Relaxed structures: BaSr2Sc2O6

In BaSr2Sc2O6, every Sc atom was replaced by Lu or Bi. Each began in the structure of BaSr2Sc2O6, and the atoms and the lattice relaxed within its symmetry.

BaSr2Sc2O6 (I4/mmm), relaxed in PBEsol:
{"group": "I4/mmm", "cell": {"a": 4.074, "c": 20.474}, "sites": [["Ba", "2a", 0, 0, 0], ["O", "4e", 0, 0, 0.2988], ["O", "8g", 0, 0.5, 0.0889], ["Sc", "4e", 0, 0, 0.3929], ["Sr", "4e", 0, 0, 0.1821]]}

BaSr2Sc2O6 (I4/mmm), relaxed in r2SCAN+D3(BJ)-ATM:
{"group": "I4/mmm", "cell": {"a": 4.087, "c": 20.616}, "sites": [["Ba", "2a", 0, 0, 0], ["O", "4e", 0, 0, 0.2988], ["O", "8g", 0, 0.5, 0.0893], ["Sc", "4e", 0, 0, 0.3926], ["Sr", "4e", 0, 0, 0.1824]]}

BaSr2Lu2O6 (I4/mmm), unstable to distortion according to a learned potential, relaxed in PBEsol:
{"group": "I4/mmm", "cell": {"a": 4.24, "c": 20.537}, "sites": [["Ba", "2a", 0, 0, 0], ["Lu", "4e", 0, 0, 0.3946], ["O", "4e", 0, 0, 0.2959], ["O", "8g", 0, 0.5, 0.0866], ["Sr", "4e", 0, 0, 0.1824]]}

BaSr2Lu2O6 (I4/mmm), unstable to distortion according to a learned potential, relaxed in r2SCAN:
{"group": "I4/mmm", "cell": {"a": 4.261, "c": 20.738}, "sites": [["Ba", "2a", 0, 0, 0], ["Lu", "4e", 0, 0, 0.3941], ["O", "4e", 0, 0, 0.2961], ["O", "8g", 0, 0.5, 0.0873], ["Sr", "4e", 0, 0, 0.1827]]}

BaSr2Lu2O6 (I4/mmm), unstable to distortion according to a learned potential, relaxed in r2SCAN+D3(BJ)-ATM:
{"group": "I4/mmm", "cell": {"a": 4.251, "c": 20.673}, "sites": [["Ba", "2a", 0, 0, 0], ["Lu", "4e", 0, 0, 0.3943], ["O", "4e", 0, 0, 0.2961], ["O", "8g", 0, 0.5, 0.0871], ["Sr", "4e", 0, 0, 0.1826]]}

BaSr2Bi2O6 (I4/mmm), unstable to distortion according to a learned potential, relaxed in PBEsol:
{"group": "I4/mmm", "cell": {"a": 4.516, "c": 19.538}, "sites": [["Ba", "2a", 0, 0, 0], ["Bi", "4e", 0, 0, 0.404], ["O", "4e", 0, 0, 0.2979], ["O", "8g", 0, 0.5, 0.0971], ["Sr", "4e", 0, 0, 0.1808]]}

BaSr2Bi2O6 (I4/mmm), unstable to distortion according to a learned potential, relaxed in r2SCAN:
{"group": "I4/mmm", "cell": {"a": 4.527, "c": 19.736}, "sites": [["Ba", "2a", 0, 0, 0], ["Bi", "4e", 0, 0, 0.4032], ["O", "4e", 0, 0, 0.2987], ["O", "8g", 0, 0.5, 0.0984], ["Sr", "4e", 0, 0, 0.1812]]}

BaSr2Bi2O6 (I4/mmm), unstable to distortion according to a learned potential, relaxed in r2SCAN+D3(BJ)-ATM:
{"group": "I4/mmm", "cell": {"a": 4.514, "c": 19.661}, "sites": [["Ba", "2a", 0, 0, 0], ["Bi", "4e", 0, 0, 0.4037], ["O", "4e", 0, 0, 0.2988], ["O", "8g", 0, 0.5, 0.0984], ["Sr", "4e", 0, 0, 0.1812]]}

BaSr2Lu2O6 (I4/mmm), held on the lattice of BaSr2Sc2O6, relaxed in HSE06:
{"group": "I4/mmm", "cell": {"a": 4.092, "c": 20.658}, "sites": [["Ba", "2a", 0, 0, 0], ["Lu", "4e", 0, 0, 0.3937], ["O", "4e", 0, 0, 0.2951], ["O", "8g", 0, 0.5, 0.0848], ["Sr", "4e", 0, 0, 0.1838]]}

BaSr2Lu2O6 (I4/mmm), held on the lattice of BaSr2Sc2O6, relaxed in PBEsol:
{"group": "I4/mmm", "cell": {"a": 4.074, "c": 20.475}, "sites": [["Ba", "2a", 0, 0, 0], ["Lu", "4e", 0, 0, 0.3939], ["O", "4e", 0, 0, 0.2951], ["O", "8g", 0, 0.5, 0.0846], ["Sr", "4e", 0, 0, 0.183]]}

BaSr2Lu2O6 (I4/mmm), held on the lattice of BaSr2Sc2O6, relaxed in r2SCAN:
{"group": "I4/mmm", "cell": {"a": 4.098, "c": 20.677}, "sites": [["Ba", "2a", 0, 0, 0], ["Lu", "4e", 0, 0, 0.3936], ["O", "4e", 0, 0, 0.2954], ["O", "8g", 0, 0.5, 0.0854], ["Sr", "4e", 0, 0, 0.1833]]}

BaSr2Lu2O6 (I4/mmm), held on the lattice of BaSr2Sc2O6, relaxed in r2SCAN+D3(BJ)-ATM:
{"group": "I4/mmm", "cell": {"a": 4.087, "c": 20.617}, "sites": [["Ba", "2a", 0, 0, 0], ["Lu", "4e", 0, 0, 0.3937], ["O", "4e", 0, 0, 0.2953], ["O", "8g", 0, 0.5, 0.0852], ["Sr", "4e", 0, 0, 0.1832]]}
